Relaxed structures: PtBiSe

In PtBiSe, one Bi atom in 8 was replaced by Sb, W or Pb. All runs used one cell of 24 atoms, in which the atoms and the lattice relaxed.

PtBiSe (P213), relaxed in HSE12s:
{"group": "P2_13", "cell": {"a": 6.46}, "sites": [["Bi", "4a", 0.1292, 0.6292, 0.8708], ["Pt", "4a", 0.0119, 0.0119, 0.0119], ["Se", "4a", 0.1187, 0.8813, 0.3813]]}

PtBiSe (P213), relaxed in HSE06:
{"group": "P2_13", "cell": {"a": 6.47}, "sites": [["Bi", "4a", 0.1295, 0.6295, 0.8705], ["Pt", "4a", 0.0122, 0.0122, 0.0122], ["Se", "4a", 0.1189, 0.8811, 0.3811]]}

Sb substituting for Bi in PtBiSe (P213), 1 in 8, relaxed in r2SCAN:
{"group": "R3", "cell": {"a": 9.156, "c": 22.608}, "sites": [["Bi", "3a", 0, 0, 0.6879], ["Bi", "9b", 0.0042, 0.7518, 0.4378], ["Bi", "9b", 0.0048, 0.7517, 0.9378], ["Pt", "3a", 0, 0, 0.0048], ["Pt", "3a", 0, 0, 0.5048], ["Pt", "9b", 0.0076, 0.4932, 0.9981], ["Pt", "9b", 0.1584, 0.3377, 0.8324], ["Sb", "3a", 0, 0, 0.1867], ["Se", "3a", 0, 0, 0.3064], ["Se", "3a", 0, 0, 0.8124], ["Se", "9b", 0.0059, 0.2517, 0.5635], ["Se", "9b", 0.0068, 0.2531, 0.0628]]}

Sb substituting for Bi in PtBiSe (P213), 1 in 8, relaxed in PBEsol:
{"group": "R3", "cell": {"a": 9.069, "c": 22.414}, "sites": [["Bi", "3a", 0, 0, 0.6867], ["Bi", "9b", 0.0089, 0.7538, 0.9382], ["Bi", "9b", 0.0089, 0.7543, 0.4383], ["Pt", "3a", 0, 0, 0.0066], ["Pt", "3a", 0, 0, 0.5068], ["Pt", "9b", 0.0103, 0.4906, 0.9974], ["Pt", "9b", 0.1531, 0.3344, 0.8316], ["Sb", "3a", 0, 0, 0.1849], ["Se", "3a", 0, 0, 0.3066], ["Se", "3a", 0, 0, 0.8127], ["Se", "9b", 0.0059, 0.2519, 0.5635], ["Se", "9b", 0.0072, 0.253, 0.063]]}

Sb substituting for Bi in PtBiSe (P213), 1 in 8, relaxed in HSE06:
{"group": "R3", "cell": {"a": 9.103, "c": 22.491}, "sites": [["Bi", "3a", 0, 0, 0.6874], ["Bi", "9b", 0.006, 0.7528, 0.438], ["Bi", "9b", 0.0062, 0.7524, 0.938], ["Pt", "3a", 0, 0, 0.0057], ["Pt", "3a", 0, 0, 0.5058], ["Pt", "9b", 0.0091, 0.492, 0.9977], ["Pt", "9b", 0.1558, 0.336, 0.832], ["Sb", "3a", 0, 0, 0.1862], ["Se", "3a", 0, 0, 0.3057], ["Se", "3a", 0, 0, 0.8122], ["Se", "9b", 0.0071, 0.2523, 0.5636], ["Se", "9b", 0.0083, 0.2538, 0.0631]]}

W substituting for Bi in PtBiSe (P213), 1 in 8, relaxed in r2SCAN:
{"group": "R3", "cell": {"a": 9.153, "c": 22.658}, "sites": [["Bi", "3a", 0, 0, 0.6908], ["Bi", "9b", 0.0019, 0.7498, 0.9372], ["Bi", "9b", 0.0019, 0.7496, 0.4375], ["Pt", "3a", 0, 0, 0.0035], ["Pt", "3a", 0, 0, 0.5038], ["Pt", "9b", 0.0042, 0.4928, 0.9982], ["Pt", "9b", 0.1701, 0.3625, 0.8342], ["Se", "3a", 0, 0, 0.2983], ["Se", "3a", 0, 0, 0.8132], ["Se", "9b", 0.0004, 0.2476, 0.5631], ["Se", "9b", 0.0078, 0.2522, 0.062], ["W", "3a", 0, 0, 0.1938]]}

W substituting for Bi in PtBiSe (P213), 1 in 8, relaxed in PBEsol:
{"group": "R3", "cell": {"a": 9.05, "c": 22.486}, "sites": [["Bi", "3a", 0, 0, 0.6902], ["Bi", "9b", 0.0055, 0.7514, 0.9373], ["Bi", "9b", 0.0064, 0.7521, 0.4379], ["Pt", "3a", 0, 0, 0.005], ["Pt", "3a", 0, 0, 0.506], ["Pt", "9b", 0.0077, 0.4903, 0.9976], ["Pt", "9b", 0.1651, 0.3576, 0.8333], ["Se", "3a", 0, 0, 0.298], ["Se", "3a", 0, 0, 0.8142], ["Se", "9b", 0.0074, 0.2514, 0.0622], ["Se", "9b", 0.0856, 0.4184, 0.2298], ["W", "3a", 0, 0, 0.1923]]}

W substituting for Bi in PtBiSe (P213), 1 in 8, relaxed in HSE06:
{"group": "R3", "cell": {"a": 9.093, "c": 22.565}, "sites": [["Bi", "3a", 0, 0, 0.6905], ["Bi", "9b", 0.0028, 0.7501, 0.9374], ["Bi", "9b", 0.0029, 0.7504, 0.4378], ["Pt", "3a", 0, 0, 0.0043], ["Pt", "3a", 0, 0, 0.5051], ["Pt", "9b", 0.0062, 0.4918, 0.9979], ["Pt", "9b", 0.1669, 0.3589, 0.8339], ["Se", "3a", 0, 0, 0.2968], ["Se", "3a", 0, 0, 0.8129], ["Se", "9b", 0.0011, 0.2486, 0.5634], ["Se", "9b", 0.0086, 0.2524, 0.0622], ["W", "3a", 0, 0, 0.1927]]}

Pb substituting for Bi in PtBiSe (P213), 1 in 8, relaxed in r2SCAN:
{"group": "R3", "cell": {"a": 9.185, "c": 22.525}, "sites": [["Bi", "3a", 0, 0, 0.6854], ["Bi", "9b", 0.0038, 0.7516, 0.4384], ["Bi", "9b", 0.0055, 0.7521, 0.9376], ["Pb", "3a", 0, 0, 0.1854], ["Pt", "3a", 0, 0, 0.0049], ["Pt", "3a", 0, 0, 0.5056], ["Pt", "9b", 0.0074, 0.4936, 0.9986], ["Pt", "9b", 0.0075, 0.4929, 0.4978], ["Se", "3a", 0, 0, 0.312], ["Se", "3a", 0, 0, 0.8092], ["Se", "9b", 0.0055, 0.2525, 0.0636], ["Se", "9b", 0.0063, 0.2544, 0.5633]]}

Pb substituting for Bi in PtBiSe (P213), 1 in 8, relaxed in PBEsol:
{"group": "R3", "cell": {"a": 9.103, "c": 22.317}, "sites": [["Bi", "3a", 0, 0, 0.684], ["Bi", "9b", 0.0079, 0.7535, 0.4388], ["Bi", "9b", 0.0094, 0.754, 0.938], ["Pb", "3a", 0, 0, 0.1846], ["Pt", "3a", 0, 0, 0.0067], ["Pt", "3a", 0, 0, 0.5075], ["Pt", "9b", 0.0095, 0.4905, 0.9979], ["Pt", "9b", 0.0098, 0.49, 0.4972], ["Se", "3a", 0, 0, 0.312], ["Se", "3a", 0, 0, 0.8093], ["Se", "9b", 0.006, 0.2525, 0.0635], ["Se", "9b", 0.0065, 0.2542, 0.5633]]}

Pb substituting for Bi in PtBiSe (P213), 1 in 8, relaxed in HSE12s:
{"group": "R3", "cell": {"a": 9.117, "c": 22.388}, "sites": [["Bi", "3a", 0, 0, 0.685], ["Bi", "9b", 0.0048, 0.7522, 0.4385], ["Bi", "9b", 0.0065, 0.7526, 0.9376], ["Pb", "3a", 0, 0, 0.1852], ["Pt", "3a", 0, 0, 0.0055], ["Pt", "3a", 0, 0, 0.5064], ["Pt", "9b", 0.0083, 0.4918, 0.4975], ["Pt", "9b", 0.0084, 0.4925, 0.9984], ["Se", "3a", 0, 0, 0.3117], ["Se", "3a", 0, 0, 0.8086], ["Se", "9b", 0.0069, 0.2531, 0.0637], ["Se", "9b", 0.0079, 0.2551, 0.5635]]}

Pb substituting for Bi in PtBiSe (P213), 1 in 8, relaxed in HSE06:
{"group": "R3", "cell": {"a": 9.13, "c": 22.421}, "sites": [["Bi", "3a", 0, 0, 0.6849], ["Bi", "9b", 0.0052, 0.7525, 0.4385], ["Bi", "9b", 0.0068, 0.7527, 0.9377], ["Pb", "3a", 0, 0, 0.1851], ["Pt", "3a", 0, 0, 0.0057], ["Pt", "3a", 0, 0, 0.5066], ["Pt", "9b", 0.0086, 0.4923, 0.9983], ["Pt", "9b", 0.0086, 0.4917, 0.4974], ["Se", "3a", 0, 0, 0.3117], ["Se", "3a", 0, 0, 0.8087], ["Se", "9b", 0.0067, 0.2529, 0.0637], ["Se", "9b", 0.0076, 0.255, 0.5634]]}
